Relaxed structures: SiC

Biaxial strain was applied to SiC in the (0001) plane. Positive strain is tensile. The atoms and the rest of the lattice relaxed, so that the only stress is the imposed one.

SiC (R3m), +1% biaxial strain in the (0001) plane, relaxed in PBEsol (VASP):
{"group": "R3m", "cell": {"a": 3.112, "c": 60.319}, "sites": [["C", "3a", 0, 0, 0.0938], ["C", "3a", 0, 0, 0.2604], ["C", "3a", 0, 0, 0.3438], ["C", "3a", 0, 0, 0.4687], ["C", "3a", 0, 0, 0.5521], ["C", "3a", 0, 0, 0.7188], ["C", "3a", 0, 0, 0.8437], ["C", "3a", 0, 0, 0.9687], ["Si", "3a", 0, 0, 0.0001], ["Si", "3a", 0, 0, 0.1251], ["Si", "3a", 0, 0, 0.2918], ["Si", "3a", 0, 0, 0.3752], ["Si", "3a", 0, 0, 0.5001], ["Si", "3a", 0, 0, 0.5835], ["Si", "3a", 0, 0, 0.7501], ["Si", "3a", 0, 0, 0.8751]]}

SiC (R3m), +2% biaxial strain in the (0001) plane, relaxed in PBEsol (VASP):
{"group": "R3m", "cell": {"a": 3.143, "c": 60.2}, "sites": [["C", "3a", 0, 0, 0.0314], ["C", "3a", 0, 0, 0.1564], ["C", "3a", 0, 0, 0.2813], ["C", "3a", 0, 0, 0.4479], ["C", "3a", 0, 0, 0.5313], ["C", "3a", 0, 0, 0.6562], ["C", "3a", 0, 0, 0.7396], ["C", "3a", 0, 0, 0.9063], ["Si", "3a", 0, 0, 0.1249], ["Si", "3a", 0, 0, 0.2498], ["Si", "3a", 0, 0, 0.4165], ["Si", "3a", 0, 0, 0.4999], ["Si", "3a", 0, 0, 0.6248], ["Si", "3a", 0, 0, 0.7082], ["Si", "3a", 0, 0, 0.8748], ["Si", "3a", 0, 0, 0.9998]]}
